Orthorhombic MgSn2CuS4 from first principles

MgSn2CuS4 was derived from MgSn2ZnO4 (Amm2; itself made from SnO by substitution) by replacing O by S, then replacing Zn by Cu.

Method
We optimised the atoms and lattice with plane-wave rev-vdW-DF2 in VASP, keeping the symmetry.

Computing times, on virtual CPUs of a shared server
Method | k-points | One run
rev-vdW-DF2 (VASP) | 10×5×5 | 6.8 min on 2 CPUs
One run is the wall time to compute the 8-atom cell from scratch, at fixed geometry with those k-points, plus any analysis of its bands, orbitals and charges, which differs between methods.

The density of states is a broadened average over interpolated bands, and can be 20% or more from the value at the Fermi level itself. The formation energy's elemental references include the S8 molecule.

Structure
Orthorhombic, Amm2 (No. 38), with a = 3.801 Å, b = 10.417 Å, c = 8.523 Å
S 2b (1/2, 0, 0.298), 4d (0, 0.2865, 0.109), 2b (1/2, 0, 0.887)
Mg 2a (0, 0, 0.105)
Cu 2a (0, 0, 0.700)
Sn 4e (1/2, 0.2361, 0.396)

Properties
Formation energy (eV/atom): rev-vdW-DF2 gives −0.676
Volume per atom (Å³): rev-vdW-DF2 gives 21.09
Density of states at E_F (states/eV per atom): rev-vdW-DF2 gives 0.25

It has no band gap in rev-vdW-DF2, and the states at the Fermi level are mainly S p and Sn s. Local-orbital LDA in the program CP2K has no result, as its relaxation didn't settle in 14 steps.